Crystal record: GaAl4N2Sb3 (I-4m2)

GaAl4N2Sb3 was modelled from GaAl4N2P3 (I-4m2; itself made from AlP by substitution) by replacing P by Sb.

How was it computed?
Our DFT code relaxed the cell in r2SCAN, with our DFT code's soft PAW datasets, plane waves to 500 eV, Gaussian smearing of 0.1 eV. A copy was also relaxed with the hybrid HSE06 (our DFT code) and PBEsol (our DFT code).

Computing times, on virtual CPUs of a shared AMD EPYC server
Method | k-points | One run
r2SCAN (our DFT code) | 8×8×8 | 92 s on 1 CPU
r2SCAN (VASP) | 8×8×8 | not given
PBEsol (our DFT code) | 8×8×8 | 73 s on 1 CPU
r2SCAN+SOC (our DFT code) | 8×8×8 | 2.6 min on 2 CPUs
HSE06 (our DFT code) | 8×8×8 | 68 s on 12 CPUs
One run is the wall time to compute the 10-atom cell from scratch, at fixed geometry with those k-points, plus any analysis of its bands, orbitals and charges, which differs between methods.

A machine-learned potential finds that this structure, once disturbed, distorts and gains at least 46 meV per atom. HSE06 tends to make a metal's bands too wide and its moments too large, so a GGA is often nearer to measurement. The density of states is a broadened average over interpolated bands, and can be 20% or more from the value at the Fermi level itself.

Where are the atoms?
data_GaAl4N2Sb3
_symmetry_space_group_name_H-M 'I-4m2'
_symmetry_Int_Tables_number 119
_cell_length_a 3.666
_cell_length_b 3.666
_cell_length_c 28.941
_cell_angle_alpha 90
_cell_angle_beta 90
_cell_angle_gamma 90
loop_
_atom_site_label
_atom_site_fract_x
_atom_site_fract_y
_atom_site_fract_z
N1 0.5 0 0.1556
Al1 0 0 0.1294
Al2 0 0 0.3178
Sb1 0 0.5 0.0616
Sb2 0 0.5 0.25
Ga1 0 0 0.5

What does the calculation predict?
Formation energy (eV/atom): r2SCAN gives −0.227, HSE06 gives −0.170, PBEsol gives −0.181
Volume per atom (Å³): r2SCAN gives 19.45, HSE06 gives 19.43, PBEsol gives 19.36
Density of states at E_F (states/eV per atom): r2SCAN gives 0.35, HSE06 gives 0.28, PBEsol gives 0.40
Highest phonon at Γ (cm⁻¹): PBEsol gives 527

It has no band gap in r2SCAN. It has none in HSE06 either. The machine-learned potential PET-OMat-S has no result, as it relaxes the crystal to another structure.